La2Pd4ZnHg3 (C222)

This crystal was built from LaPt2Zn2 (I4/mmm) by replacing Pt by Pd, then replacing 75% of the Zn by Hg in an ordered pattern.

How was it computed?
r2SCAN: meta-GGA DFT (our DFT code), gave the structure
PBEsol: plane-wave DFT (our DFT code), relaxed for itself
MACE-MPA-0: machine-learned potential, relaxed for itself
BEEF-vdW: plane-wave DFT (VASP), relaxed for itself

Computing times, on virtual CPUs of a shared AMD EPYC server
Method | k-points | One run
r2SCAN (our DFT code) | 8×8×8 | 2.7 min on 2 CPUs
PBEsol (our DFT code) | 8×8×8 | 2.6 min on 1 CPU
BEEF-vdW (VASP) | 8×8×8 | not given
r2SCAN+SOC (our DFT code) | 8×8×8 | 4.1 min on 6 CPUs
MACE-MPA-0 | n/a | under 1 s on 1 CPU
One run is the wall time to compute the 10-atom cell from scratch, at fixed geometry with those k-points, plus any analysis of its bands, orbitals and charges, which differs between methods.

BEEF-vdW is a GGA with nonlocal correlation for dispersion forces, fitted with surface chemistry in mind. The density of states is a broadened average over interpolated bands, and can be 20% or more from the value at the Fermi level itself.

What does the calculation predict?
Method | Formation energy (eV/atom) | Volume per atom (Å³) | Density of states within 0.4 eV of E_F (states/eV per atom)
r2SCAN | −0.569 | 21.67 | 0.50
PBEsol | −0.529 | 20.93 | 0.52
MACE-MPA-0 | −0.521 | 22.17 | n/a
BEEF-vdW | −0.452 | 22.99 | 0.57

It has no band gap in r2SCAN.

What is known of its stability?
At 0 K, r2SCAN finds a vibration that is very soft or unstable.

Where are the atoms?
data_La2Pd4ZnHg3
_symmetry_space_group_name_H-M 'C222'
_symmetry_Int_Tables_number 21
_cell_length_a 5.917
_cell_length_b 12.359
_cell_length_c 5.927
_cell_angle_alpha 90
_cell_angle_beta 90
_cell_angle_gamma 90
loop_
_atom_site_label
_atom_site_fract_x
_atom_site_fract_y
_atom_site_fract_z
Hg1 0 0.5 0
Hg2 0 0 0.5
Hg3 0 0 0
Zn1 0 0.5 0.5
La1 0.25 0.75 0.2471
Pd1 0.2761 0.1444 0.2721